Computed properties of Cd2MgS2Te (P3m1)

Cd2MgS2Te was built from Cd2HgS2Te (P3m1; itself made from CdS by substitution) by replacing Hg by Mg.

Method
PBEsol: plane-wave DFT (VASP), gave the structure
PBE0: hybrid DFT (VASP), at the PBEsol geometry
PET-OMAD-S: machine-learned potential, relaxed for itself

Computing times, on virtual CPUs of a shared Intel Xeon server
Method | k-points | One run
PBEsol (VASP) | 7×7×3 | 44 s on 1 CPU
r2SCAN+D4 (VASP) | 7×7×3 | 7.9 min on 1 CPU
PBE0 (VASP) | 4×4×2 | 2.9 min on 2 CPUs
PET-OMAD-S | n/a | under 1 s on 1 CPU
One run is the wall time to compute the 6-atom cell from scratch, at fixed geometry with those k-points, plus any analysis of its bands, orbitals and charges, which differs between methods.

Spin-orbit coupling is left out of the properties listed below, though the crystal holds Te. The formation energy's elemental references include the S8 molecule. The thermal expansion is from quasi-harmonic theory to first order, for the perfect crystal. Against 85 measured crystals, PBEsol's mean coefficient was typically 8% off in insulators and 12% in metals, mostly too low, and one time in ten a quarter off or more. The phonons were computed in supercells, with k-meshes of their own. The learned potential's expansion is only a rough guide: typically 10% off PBEsol's, and at times a third or more.

Structure
The crystal is trigonal (P3m1). Its primitive cell in fractional coordinates:
a, b, c = 4.237, 4.237, 10.451 Å; α, β, γ = 90°, 90°, 120°
S 0 0 0.7532
S 0.3333 0.6667 0.0692
Cd 0 0 0.9968
Cd 0.3333 0.6667 0.3099
Te 0.6667 0.3333 0.427
Mg 0.6667 0.3333 0.6939

Properties
Band gap (eV): PBEsol gives 0.13, PBE0 gives 1.71
Formation energy (eV/atom): PBEsol gives −0.720, PET-OMAD-S gives −0.731
Volume per atom (Å³): PBEsol gives 27.08, PET-OMAD-S gives 27.03
Mean linear thermal expansion coefficient at 300 K (10⁻⁶/K): PBEsol gives 4.01, PET-OMAD-S gives 5.00

The PBEsol gap is so narrow that the bands may be crossed or inverted.

Stability
At 0 K, PBEsol finds no imaginary vibration at the zone centre.